Relaxed structures: GaN

Shear strain was applied to GaN between [11-20] and [1-100]. The strain is the decrease of the right angle between them, in hundredths of a radian. Only the atoms relaxed in the strained cells.

GaN (P63mc), +2.25% shear strain between [11-20] and [1-100], relaxed in r2SCAN (our DFT code):
{"group": "P2_1", "cell": {"a": 3.152, "b": 5.184, "c": 3.183, "beta": 119.03}, "sites": [["Ga", "2a", 0.3333, 0, 0.6678], ["N", "2a", 0.3332, 0.6232, 0.6704]]}

GaN (P63mc), +2.25% shear strain between [11-20] and [1-100], relaxed in PBEsol (our DFT code):
{"group": "P2_1", "cell": {"a": 3.152, "b": 5.185, "c": 3.183, "beta": 119.03}, "sites": [["Ga", "2a", 0.3333, 0.9999, 0.6678], ["N", "2a", 0.3332, 0.6233, 0.6705]]}

GaN (P63mc), +2.25% shear strain between [11-20] and [1-100], relaxed in LDA (VASP):
{"group": "P2_1", "cell": {"a": 3.123, "b": 5.142, "c": 3.154, "beta": 119.03}, "sites": [["Ga", "2a", 0.3333, 0.9998, 0.6678], ["N", "2a", 0.3332, 0.6234, 0.6705]]}

GaN (P63mc), +4.5% shear strain between [11-20] and [1-100], relaxed in r2SCAN (our DFT code):
{"group": "P2_1", "cell": {"a": 3.121, "b": 5.184, "c": 3.184, "beta": 118.05}, "sites": [["Ga", "2a", 0.3334, 0, 0.6689], ["N", "2a", 0.3328, 0.6232, 0.674]]}

GaN (P63mc), +4.5% shear strain between [11-20] and [1-100], relaxed in PBEsol (our DFT code):
{"group": "P2_1", "cell": {"a": 3.121, "b": 5.185, "c": 3.183, "beta": 118.05}, "sites": [["Ga", "2a", 0.3334, 0.9999, 0.6689], ["N", "2a", 0.3328, 0.6233, 0.6742]]}

GaN (P63mc), +4.5% shear strain between [11-20] and [1-100], relaxed in LDA (VASP):
{"group": "P2_1", "cell": {"a": 3.093, "b": 5.142, "c": 3.155, "beta": 118.05}, "sites": [["Ga", "2a", 0.3334, 0.9998, 0.6691], ["N", "2a", 0.3328, 0.6234, 0.6742]]}

GaN (P63mc), +6.75% shear strain between [11-20] and [1-100], relaxed in r2SCAN (our DFT code):
{"group": "P2_1", "cell": {"a": 3.091, "b": 5.184, "c": 3.185, "beta": 117.07}, "sites": [["Ga", "2a", 0.3334, 0.9999, 0.67], ["N", "2a", 0.3321, 0.6233, 0.6774]]}

GaN (P63mc), +6.75% shear strain between [11-20] and [1-100], relaxed in PBEsol (our DFT code):
{"group": "P2_1", "cell": {"a": 3.09, "b": 5.185, "c": 3.184, "beta": 117.07}, "sites": [["Ga", "2a", 0.3335, 0.9998, 0.67], ["N", "2a", 0.3321, 0.6234, 0.6777]]}

GaN (P63mc), +6.75% shear strain between [11-20] and [1-100], relaxed in LDA (VASP):
{"group": "P2_1", "cell": {"a": 3.062, "b": 5.142, "c": 3.156, "beta": 117.07}, "sites": [["Ga", "2a", 0.3335, 0.9997, 0.6704], ["N", "2a", 0.332, 0.6235, 0.6776]]}
